LiLaNCl (R3m)

This crystal was derived from LiLaNBr (R3m) by replacing Br by Cl.

Method
The geometry is from PBEsol (VASP, 520 eV cutoff) under symmetry constraints. Single-point runs followed with the hybrid HSE06 (VASP).

Computing times, on virtual CPUs of a shared Intel Xeon server
Method | k-points | One run
PBEsol (VASP) | 8×8×8 | 55 s on 1 CPU
r2SCAN (VASP) | 8×8×8 | 2.2 min on 1 CPU
MGGAC (VASP) | 8×8×8 | 2.7 min on 1 CPU
r2SCAN0 (VASP) | 5×5×5 | 3.1 min on 8 CPUs
HSE06 (VASP) | 4×4×4 | 4.4 min on 2 CPUs
One run is the wall time to compute the 4-atom cell from scratch, at fixed geometry with those k-points, plus any analysis of its bands, orbitals and charges, which differs between methods. Semilocal runs correct the energies, forces and stresses of HSE06 (VASP) for a coarse k-mesh, and a single run's time leaves them out.

For the thermal conductivity, force constants were fitted to randomly displaced supercells, with k-meshes of their own, for the phonons' Boltzmann equation with three-phonon, four-phonon and isotope scattering. The crystal is perfect, ordered and at its 0 K volume, and conduction and scattering by electrons are left out. With r2SCAN or PBEsol, half of about 90 measured crystals came within a fifth and nine in ten within a factor of 2, not counting the softest and most anharmonic, for which no value is given. Heat that tunnels between modes is added, by Wigner's formula. Where no program gave Born charges under r2SCAN, PBEsol's were used, which in eleven tests changed a value by up to 4%. Where vibrations are sensitive to thermal motion, as here, PBEsol has typically come out a sixth too low. A learned potential lacks long-range dipole forces, and is typically 10 to 25% from DFT. The HSE06 k-mesh is coarse, which can put its gap about 0.05 eV off.

Properties
Property | PBEsol | HSE06
Band gap (eV) | 2.03 | 3.25
Formation energy (eV/atom) | −1.561 | n/a
Volume per atom (Å³) | 19.52 | n/a
Mean lattice thermal conductivity at 300 K (W/(m K)) | 3.34 | n/a

In PBEsol the gap is indirect; the valence edge is mainly N p; the conduction edge is mainly La f and La s. The machine-learned potential PET-OMAD-S+D3(BJ) disagrees on the mean lattice thermal conductivity at 300 K, giving 2.29 W/(m K). r2SCAN0 typically makes a semiconductor's gap 0.7 eV too wide. The hybrid r2SCAN0 in the program VASP disagrees on the band gap, giving 4.20 eV.

Stability
At 0 K, PBEsol finds no imaginary vibration at the zone centre, though the machine-learned potential PET-OMAD-S+D3(BJ) finds a vibration that is very soft or unstable.

Structure
The crystal is trigonal (R3m). Its primitive cell in extended XYZ format, in Å:
4
Lattice="3.7815 0 0 -1.8908 -3.2749 0 0 2.1833 -6.304" pbc="T T T"
Li 1.891 -1.092 -6.226
N 0 0 -1.831
Cl 0 0 -5.084
La 0 -2.183 -2.592